Relaxed structures: Zn4Si3GeN8

In Zn4Si3GeN8, every Zn atom was replaced by Mg or Cd. Each began in the structure of Zn4Si3GeN8, and the atoms and the lattice relaxed within its symmetry.

Mg4Si3GeN8 (P1), relaxed in r2SCAN (VASP):
16
Lattice="-0.0017 -0.0039 5.027 -5.3251 -0.0025 0.0017 -0.0028 -6.4875 0.0047" pbc="T T T"
Si -4.956 -5.696 0.006
Ge -2.288 -4.063 0.013
N -5.083 -5.882 1.742
N -2.406 -3.883 1.86
N -4.739 -2.222 2.063
N -2.074 -1.024 2.051
Mg -3.136 -5.728 2.467
Mg -0.425 -4.04 2.463
Si -3.047 -2.414 2.529
Si -0.385 -0.815 2.512
N -0.291 -0.613 4.247
N -2.965 -2.55 4.262
N -3.276 -5.573 4.564
N -0.49 -4.237 4.571
Mg -4.876 -2.414 4.979
Mg -2.202 -0.803 4.986

Cd4Si3GeN8 (P1), relaxed in PBEsol (VASP):
16
Lattice="0.0004 -0.0049 5.301 -5.4436 -0.0082 -0.0004 -0.0095 -6.7313 0.006" pbc="T T T"
Ge -2.379 -4.216 0.014
Cd -2.284 -0.844 0.008
N -5.261 -6.2 1.731
N -2.51 -3.945 1.848
N -4.77 -2.225 2.235
N -2.047 -1.149 2.234
Cd -3.175 -5.937 2.641
Cd -0.397 -4.197 2.639
Si -0.356 -0.842 2.646
Si -3.08 -2.513 2.663
N -2.98 -2.748 4.392
N -0.238 -0.543 4.374
N -3.421 -5.695 4.872
N -0.586 -4.479 4.877
Si -5.108 -5.923 5.303
Cd -5.031 -2.502 5.298

Cd4Si3GeN8 (P1), held on the lattice of Zn4Si3GeN8, relaxed in r2SCAN (VASP):
16
Lattice="-0.0005 -0.0032 5.0665 -5.2884 -0.0049 0.0005 -0.0058 -6.2995 0.004" pbc="T T T"
Ge -2.304 -3.948 0.017
Cd -4.892 -2.328 0.011
Cd -2.21 -0.77 0.02
N -5.101 -5.773 1.653
N -2.421 -3.734 1.781
N -4.602 -2.074 2.127
N -1.957 -1.097 2.122
Cd -3.088 -5.603 2.523
Cd -0.374 -3.902 2.523
Si -2.99 -2.364 2.549
Si -0.346 -0.788 2.526
N -2.924 -2.552 4.208
N -0.259 -0.51 4.178
N -3.345 -5.327 4.638
N -0.586 -4.168 4.647
Si -4.959 -5.524 5.064

Cd4Si3GeN8 (P1), held on the lattice of Zn4Si3GeN8, relaxed in PBEsol (VASP):
16
Lattice="-0.0014 -0.003 5.0684 -5.2904 -0.0058 0.0015 -0.0068 -6.2844 0.0038" pbc="T T T"
Ge -2.299 -3.94 0.016
Cd -4.888 -2.321 0.015
Cd -2.207 -0.774 0.023
N -5.093 -5.748 1.663
N -2.411 -3.735 1.785
N -4.616 -2.082 2.119
N -1.971 -1.081 2.115
Cd -3.097 -5.585 2.529
Cd -0.381 -3.894 2.529
Si -2.998 -2.36 2.548
Si -0.353 -0.785 2.527
N -2.935 -2.542 4.216
N -0.268 -0.518 4.188
N -3.336 -5.324 4.632
N -0.58 -4.147 4.64
Si -4.956 -5.51 5.067
